Trigonal Al2PbZrO6 from first principles

This crystal was modelled from Sc2PbZrO6 (R3; itself made from BiFeO3 by substitution) by replacing Sc by Al.

VASP relaxed the cell in r2SCAN, with PBE PAW potentials (O, Al, Zr_sv, Pb_d), a 520 eV cutoff, Gaussian smearing of 0.02 eV. That geometry also served for G0W0@r2SCAN (VASP). A copy was also relaxed with PBEsol (VASP).

Computing times, on virtual CPUs of a shared AMD EPYC server
Method | k-points | One run
r2SCAN (VASP) | 6×6×6 | 3.4 min on 2 CPUs
PBEsol (VASP) | 6×6×6 | 2.5 min on 1 CPU
mBJ (VASP) | 6×6×6 | 5.1 min on 1 CPU
r2SCAN0 (VASP) | 3×3×3 | 5.9 min on 8 CPUs
HSE06 (VASP) | 3×3×3 | 6.6 min on 8 CPUs
G0W0@r2SCAN (VASP) | 4×4×4 | 63 min on 16 CPUs
QSGW (VASP) | 2×2×2 | 29 min on 8 CPUs
RPA@r2SCAN (VASP) | n/a | 58 min on 16 CPUs
G0W0+BSE (VASP) | 5×5×5 | 15 min on 16 CPUs
One run is the wall time to compute the 10-atom cell from scratch, at fixed geometry with those k-points, plus any analysis of its bands, orbitals and charges, which differs between methods. The time of a method with +BSE in its name includes its semilocal bands and screening, but not the run whose gap it borrows. The RPA's time for a cell covers about twenty starts of its program, on the primitive cell and several k-meshes, which count as one run.

The G0W0@r2SCAN k-mesh misses a band edge, which was reached by a step of 0.08 eV along the r2SCAN bands. Spin-orbit coupling is left out of the properties listed below, though the crystal holds Pb. Optical values are for the mean permittivity over polarisations, from direct transitions, broadened by 0.1 eV or more, and lack excitons, local fields and phonons. They have a k-mesh of their own (12×12×12), which can leave them a few per cent off. For G0W0@r2SCAN they come from the transitions of r2SCAN, all moved by the difference between the direct gaps, which can jump by a few tenths of an eV where that gap changes its k-point or its bands. The onset of absorption is not the band gap. In tests on known crystals, it was typically 23% too low in PBEsol and 8% too low in r2SCAN.

The crystal is trigonal (R3). Its primitive cell in fractional coordinates:
a, b, c = 5.416, 5.416, 5.416 Å; α, β, γ = 58.23°, 58.23°, 58.23°
O 0.0706 0.8506 0.4624
O 0.8506 0.4624 0.0706
O 0.4624 0.0706 0.8506
O 0.503 0.9381 0.4204
O 0.9381 0.4204 0.503
O 0.4204 0.503 0.9381
Al 0.2155 0.2155 0.2155
Al 0.7177 0.7177 0.7177
Zr 0.5017 0.5017 0.5017
Pb 0.9739 0.9739 0.9739

At 0 K, the machine-learned potential SevenNet-l3i5+D3(BJ) finds no imaginary vibration in a supercell of 80 atoms. The RPA's numerical error is about 5 meV per atom in a crystal with a clear gap and 15 in one without, or at times three times that, so it doesn't resolve smaller differences. In RPA@r2SCAN (VASP), at the r2SCAN geometry, this crystal's formation energy from the elements is −2.885 eV/atom.

Method | Band gap (eV) | Formation energy (eV/atom) | Volume per atom (Å³) | Onset of strong absorption (10 per μm), in eV
r2SCAN | 3.48 | −2.912 | 10.78 | 3.97
G0W0@r2SCAN | 5.06 | n/a | n/a | 5.61
PBEsol | 3.12 | −2.731 | 10.75 | 3.57

In r2SCAN the gap is indirect; the valence edge is mainly O p and Pb s; the conduction edge is mainly Zr d. QSGW tends to overestimate gaps. The self-consistent QSGW in the program VASP gives a band gap of 5.46 eV. Excitons were added by the Bethe-Salpeter equation (G0W0+BSE, in VASP), on r2SCAN bands moved rigidly to the gap of G0W0@r2SCAN. In tests, such excitons' binding energies lay 10 to 90% above those of published calculations. The ions are held still. In a polar crystal their screening weakens the real binding, at times severalfold if it is well under 1 eV. The equation's k-mesh and limited bands can put its refractive index 5% off, or 10% near the absorption edge. Too narrow a borrowed gap puts the excitons too low by as much, and an index too high. In G0W0+BSE, the lowest direct exciton's binding energy is 0.67 eV, the lowest bright exciton's energy is 4.81 eV, the onset of strong absorption is 4.72 eV and the mean refractive index at 589 nm is 2.21. The binding energy counts from the smallest direct gap, and that exciton is bright.